Relaxed structures: La2PbSnO6

One point defect at a time was put into La2PbSnO6: Sn vacancy; La vacancy (site 2 of 2); Pb vacancy. The perfect cell has 40 atoms. Its lattice was held, and the atoms relaxed.

A neutral Sn vacancy in La2PbSnO6 (R3), 40-atom cell, relaxed in r2SCAN:
39
Lattice="0 -6.9505 -5.1744 6.0193 3.4752 -5.1744 6.0193 -3.4752 5.1744" pbc="T T T"
Sn 2.966 -5.323 -7.593
Sn 5.951 0.067 -7.623
Sn 9.117 -5.161 -7.408
La 6.003 -3.56 -6.8
O 5.01 -1.421 -6.078
O 4.841 -5.51 -5.957
O 8.179 -3.976 -5.954
Pb 8.772 -1.738 -5.262
Pb 3.091 -1.822 -5.077
Pb 6.197 -6.903 -4.896
La 2.945 -5.31 -4.164
La 6.032 0.242 -4.186
La 9.128 -5.299 -4.029
O 3.757 -3.11 -3.615
O 7.266 -1.462 -3.459
O 6.831 -5.602 -3.434
O 10.106 -3.289 -3.386
O 3.694 -0.134 -3.38
O 10.277 -7.515 -3.334
O 7.348 2.052 -3.274
O 4.184 -7.068 -3.164
O 0.676 -5.187 -3.199
La 8.718 -1.859 -1.747
La 3.419 -1.892 -1.601
La 6.008 -6.455 -1.36
O 11.124 -1.981 -1.171
O 1.513 -3.231 -1.073
O 8.445 -7.234 -1.026
O 2.26 0.303 -1.013
O 4.87 -4.52 -0.862
O 7.862 -4.052 -0.906
O 4.669 -8.584 -0.822
O 8.153 0.258 -0.774
O 5.539 -1.664 -0.627
La 5.941 -3.533 0.952
O 6.863 -5.733 1.263
O 7.286 -1.609 1.688
O 3.823 -3.297 1.976
Pb 5.984 -3.471 4.958

A neutral Sn vacancy in La2PbSnO6 (R3), 40-atom cell, relaxed in PBEsol:
39
Lattice="0 -6.9198 -5.1536 5.9927 3.4599 -5.1536 5.9927 -3.4599 5.1536" pbc="T T T"
Sn 9.087 -5.131 -7.393
La 5.983 -3.545 -6.795
O 5.006 -1.438 -6.046
O 4.807 -5.454 -5.925
O 8.139 -3.938 -5.943
Pb 8.751 -1.732 -5.201
Pb 3.077 -1.813 -5.057
Pb 6.15 -6.867 -4.854
La 2.921 -5.286 -4.156
La 6.005 0.242 -4.191
La 9.091 -5.286 -4.04
O 3.718 -3.12 -3.586
O 6.831 -5.569 -3.395
O 10.017 -3.273 -3.354
O 7.228 -1.433 -3.421
O 3.704 -0.162 -3.356
O 10.239 -7.466 -3.329
O 7.312 2.057 -3.293
O 4.2 -7.02 -3.174
O 0.661 -5.189 -3.214
Sn 11.904 -3.403 -2.449
Sn 2.964 1.612 -2.403
La 8.67 -1.845 -1.727
La 3.423 -1.916 -1.593
La 5.986 -6.402 -1.345
O 1.516 -3.237 -1.076
O 11.064 -1.994 -1.138
O 8.379 -7.212 -1.007
O 2.262 0.273 -0.993
O 4.839 -4.459 -0.878
O 7.801 -4.012 -0.882
O 4.661 -8.504 -0.814
O 8.125 0.266 -0.764
O 5.519 -1.669 -0.626
La 5.924 -3.511 0.938
O 6.79 -5.723 1.207
O 7.258 -1.621 1.67
O 3.826 -3.302 1.98
Pb 5.968 -3.449 4.943

A neutral La vacancy (site 2 of 2) in La2PbSnO6 (R3), 40-atom cell, relaxed in r2SCAN:
39
Lattice="0 -6.9505 -5.1744 6.0193 3.4752 -5.1744 6.0193 -3.4752 5.1744" pbc="T T T"
Pb 6.057 -3.449 -10.162
Sn 6.088 -0.01 -7.451
Sn 8.961 -5.299 -7.41
Sn 3.016 -5.097 -7.38
La 6.035 -3.396 -6.441
O 5.038 -1.238 -6.14
O 4.596 -5.259 -5.984
O 8.487 -3.646 -6.02
Pb 9.098 -1.686 -5.024
La 3.085 -5.205 -3.974
O 7.108 -2.307 -4.031
La 6.029 -0.092 -3.974
La 8.92 -5.197 -3.901
O 4.257 -3.109 -3.631
O 6.426 -5.246 -3.549
O 4.019 -7.438 -3.366
O 10.284 -3.094 -3.45
O 7.366 -7.989 -3.251
O 9.13 -0.236 -3.258
O 3.706 0.234 -3.298
O 0.769 -5.209 -3.162
O 1.406 -2.278 -3.165
O 10.146 -7.03 -3.058
O 7.092 1.921 -3.021
Sn 6.008 -3.471 -2.603
La 5.891 -7.008 -1.652
O 7.813 -3.789 -1.668
O 5.583 -1.67 -1.715
La 3.083 -1.648 -1.656
La 9.148 -1.819 -1.504
O 4.687 -4.831 -1.338
O 4.611 -8.889 -0.934
O 11.406 -2.056 -0.871
O 2.159 0.402 -0.852
O 1.787 -3.637 -0.765
O 8.162 -7.223 -0.739
O 8.178 0.374 -0.722
Pb 8.771 -5.178 0.104
Pb 6.068 -0.18 0.089

A neutral La vacancy (site 2 of 2) in La2PbSnO6 (R3), 40-atom cell, relaxed in PBEsol:
39
Lattice="0 -6.9198 -5.1536 5.9927 3.4599 -5.1536 5.9927 -3.4599 5.1536" pbc="T T T"
Pb 6.03 -3.433 -10.085
Sn 8.921 -5.271 -7.383
Sn 3.009 -5.077 -7.359
Sn 6.066 -0.007 -7.417
La 6.013 -3.374 -6.409
O 5.013 -1.235 -6.091
O 4.596 -5.231 -5.955
O 8.421 -3.649 -5.987
Pb 9.059 -1.679 -5.01
La 3.074 -5.189 -3.976
O 7.048 -2.294 -4.043
La 6.003 -0.092 -3.966
La 8.881 -5.171 -3.903
O 4.211 -3.099 -3.617
O 6.419 -5.238 -3.536
O 4.023 -7.391 -3.357
O 10.22 -3.087 -3.417
O 3.687 0.209 -3.302
O 7.329 -7.955 -3.248
O 1.391 -2.241 -3.164
O 9.075 -0.243 -3.238
O 10.12 -6.984 -3.052
O 0.788 -5.206 -3.129
O 7.04 1.918 -3.016
Sn 5.976 -3.458 -2.592
La 5.874 -6.98 -1.663
O 7.793 -3.762 -1.657
La 3.066 -1.636 -1.67
O 5.539 -1.644 -1.717
La 9.116 -1.814 -1.496
O 4.676 -4.833 -1.358
O 4.591 -8.823 -0.896
O 1.776 -3.591 -0.758
O 11.346 -2.043 -0.835
O 2.173 0.387 -0.827
O 8.117 -7.204 -0.73
O 8.156 0.352 -0.715
Pb 8.743 -5.153 0.095
Pb 6.034 -0.173 0.077

A neutral Pb vacancy in La2PbSnO6 (R3), 40-atom cell, relaxed in r2SCAN:
39
Lattice="0 -6.9505 -5.1744 6.0193 3.4752 -5.1744 6.0193 -3.4752 5.1744" pbc="T T T"
Sn 5.904 0.04 -7.576
Sn 3.035 -5.273 -7.493
Sn 9.087 -5.231 -7.525
La 6.036 -3.423 -7.079
O 5.017 -1.397 -6.35
O 4.75 -5.187 -6.205
O 8.259 -3.518 -6.008
Pb 5.939 -6.867 -5.169
Pb 3.072 -1.802 -5.167
Pb 8.973 -1.77 -4.959
La 2.855 -5.322 -4.19
La 9.16 -5.314 -4.167
La 6.024 0.248 -4.163
O 4.122 -7.269 -3.357
O 10.04 -7.319 -3.4
O 0.631 -4.986 -3.434
O 4.25 -3.349 -3.366
O 10.062 -3.1 -3.394
O 7.24 -1.916 -3.39
O 3.785 0.053 -3.39
O 7.338 2.011 -3.294
O 6.803 -5.15 -3.191
Sn 6.066 -3.41 -2.419
La 6.014 -7.013 -1.585
La 2.969 -1.784 -1.635
La 9.072 -1.684 -1.416
O 4.544 -8.687 -0.959
O 5.255 -2.062 -1.033
O 8.263 -7.34 -0.919
O 7.552 -3.49 -0.924
O 11.301 -2.155 -0.944
O 2.416 0.295 -0.909
O 8.165 0.459 -0.933
O 1.729 -3.724 -0.769
O 4.897 -4.96 -0.71
La 6.028 -3.464 1.057
O 3.67 -3.533 1.819
O 7.068 -5.47 1.928
O 7.217 -1.627 1.913

A neutral Pb vacancy in La2PbSnO6 (R3), 40-atom cell, relaxed in PBEsol:
39
Lattice="0 -6.9198 -5.1536 5.9927 3.4599 -5.1536 5.9927 -3.4599 5.1536" pbc="T T T"
Sn 3.012 -5.232 -7.456
Sn 9.039 -5.218 -7.512
Sn 5.902 0.038 -7.541
La 6.003 -3.413 -7.07
O 5.09 -1.387 -6.223
O 4.693 -5.108 -6.111
O 8.203 -3.513 -5.985
Pb 5.909 -6.833 -5.147
Pb 3.064 -1.8 -5.142
Pb 8.944 -1.759 -4.955
La 2.855 -5.282 -4.186
La 9.096 -5.281 -4.182
La 5.992 0.198 -4.185
O 4.097 -7.227 -3.366
O 0.642 -4.988 -3.409
O 10.016 -3.118 -3.378
O 7.214 -1.905 -3.365
O 3.784 0.056 -3.36
O 9.991 -7.235 -3.349
O 4.197 -3.321 -3.342
O 7.271 1.961 -3.277
O 6.764 -5.151 -3.204
Sn 6.024 -3.415 -2.403
La 5.976 -6.983 -1.604
La 2.965 -1.754 -1.64
La 9.027 -1.693 -1.451
O 4.521 -8.641 -0.959
O 5.227 -2.067 -0.997
O 8.182 -7.294 -0.892
O 7.53 -3.489 -0.918
O 11.24 -2.129 -0.948
O 2.388 0.299 -0.899
O 8.14 0.429 -0.922
O 1.752 -3.666 -0.771
O 4.91 -4.944 -0.728
La 6.012 -3.449 1.035
O 3.677 -3.547 1.804
O 7.064 -5.429 1.906
O 7.164 -1.603 1.89
